Relaxed structures: Cu2HgGeS4

In Cu2HgGeS4, one Ge atom in 5 was replaced by Co or Se. All runs used one cell of 40 atoms, in which the atoms and the lattice relaxed.

Cu2HgGeS4 (I-42m), relaxed in vdW-DF3-opt2 (Quantum ESPRESSO):
{"group": "I-42m", "cell": {"a": 5.522, "c": 10.491}, "sites": [["Cu", "4d", 0, 0.5, 0.25], ["Ge", "2b", 0, 0, 0.5], ["Hg", "2a", 0, 0, 0], ["S", "8i", 0.2263, 0.2263, 0.363]]}

Co substituting for Ge in Cu2HgGeS4 (I-42m), 1 in 5, spin-polarized, relaxed in r2SCAN (our DFT code):
{"group": "I-4", "cell": {"a": 12.278, "c": 10.486}, "sites": [["Co", "2b", 0, 0, 0.5], ["Cu", "2c", 0, 0.5, 0.25], ["Cu", "2d", 0, 0.5, 0.75], ["Cu", "8g", 0.096, 0.2003, 0.2514], ["Cu", "8g", 0.1031, 0.1992, 0.7505], ["Ge", "8g", 0.101, 0.6993, 0.9994], ["Hg", "2a", 0, 0, 0], ["Hg", "8g", 0.0966, 0.7075, 0.4888], ["S", "8g", 0.0351, 0.3456, 0.1336], ["S", "8g", 0.0447, 0.8697, 0.363], ["S", "8g", 0.0552, 0.8347, 0.8649], ["S", "8g", 0.0633, 0.3541, 0.6345], ["S", "8g", 0.2375, 0.7437, 0.1335]]}

Co substituting for Ge in Cu2HgGeS4 (I-42m), 1 in 5, spin-polarized, relaxed in PBEsol (our DFT code):
{"group": "I-4", "cell": {"a": 12.149, "c": 10.405}, "sites": [["Co", "2b", 0, 0, 0.5], ["Cu", "2c", 0, 0.5, 0.25], ["Cu", "2d", 0, 0.5, 0.75], ["Cu", "8g", 0.0952, 0.1989, 0.2529], ["Cu", "8g", 0.1033, 0.1987, 0.7489], ["Ge", "8g", 0.1005, 0.6999, 0.9994], ["Hg", "2a", 0, 0, 0], ["Hg", "8g", 0.098, 0.7068, 0.4889], ["S", "8g", 0.0367, 0.3449, 0.1372], ["S", "8g", 0.0438, 0.8733, 0.3667], ["S", "8g", 0.0541, 0.8364, 0.8621], ["S", "8g", 0.0616, 0.3534, 0.6351], ["S", "8g", 0.2385, 0.7443, 0.1359]]}

Se substituting for Ge in Cu2HgGeS4 (I-42m), 1 in 5, relaxed in r2SCAN (our DFT code):
{"group": "I-4", "cell": {"a": 12.271, "c": 10.696}, "sites": [["Cu", "2c", 0, 0.5, 0.25], ["Cu", "2d", 0, 0.5, 0.75], ["Cu", "8g", 0.0997, 0.2036, 0.2411], ["Cu", "8g", 0.103, 0.2054, 0.7595], ["Ge", "8g", 0.101, 0.6967, 0.0002], ["Hg", "2a", 0, 0, 0], ["Hg", "8g", 0.0937, 0.7113, 0.4925], ["S", "8g", 0.0362, 0.3494, 0.1297], ["S", "8g", 0.0481, 0.8611, 0.3411], ["S", "8g", 0.0556, 0.8329, 0.8692], ["S", "8g", 0.0624, 0.3539, 0.6351], ["S", "8g", 0.2397, 0.7405, 0.1305], ["Se", "2b", 0, 0, 0.5]]}

Se substituting for Ge in Cu2HgGeS4 (I-42m), 1 in 5, relaxed in PBEsol (our DFT code):
{"group": "I-4", "cell": {"a": 12.164, "c": 10.636}, "sites": [["Cu", "2c", 0, 0.5, 0.25], ["Cu", "2d", 0, 0.5, 0.75], ["Cu", "8g", 0.1006, 0.2029, 0.2415], ["Cu", "8g", 0.1021, 0.2054, 0.7587], ["Ge", "8g", 0.1008, 0.6967, 0.0006], ["Hg", "2a", 0, 0, 0], ["Hg", "8g", 0.0948, 0.7105, 0.4933], ["S", "8g", 0.0379, 0.3495, 0.132], ["S", "8g", 0.048, 0.8605, 0.3418], ["S", "8g", 0.055, 0.8343, 0.8674], ["S", "8g", 0.061, 0.3536, 0.6366], ["S", "8g", 0.2407, 0.7416, 0.133], ["Se", "2b", 0, 0, 0.5]]}

Se substituting for Ge in Cu2HgGeS4 (I-42m), 1 in 5, relaxed in vdW-DF3-opt2 (Quantum ESPRESSO):
{"group": "I-4", "cell": {"a": 12.292, "c": 10.694}, "sites": [["Cu", "2c", 0, 0.5, 0.25], ["Cu", "2d", 0, 0.5, 0.75], ["Cu", "8g", 0.1006, 0.2036, 0.2402], ["Cu", "8g", 0.1024, 0.2062, 0.7599], ["Ge", "8g", 0.1007, 0.6962, 0.0006], ["Hg", "2a", 0, 0, 0], ["Hg", "8g", 0.0939, 0.7128, 0.4927], ["S", "8g", 0.0378, 0.35, 0.1314], ["S", "8g", 0.0477, 0.8621, 0.3393], ["S", "8g", 0.0553, 0.8332, 0.8676], ["S", "8g", 0.0613, 0.3537, 0.6369], ["S", "8g", 0.2402, 0.7408, 0.1328], ["Se", "2b", 0, 0, 0.5]]}
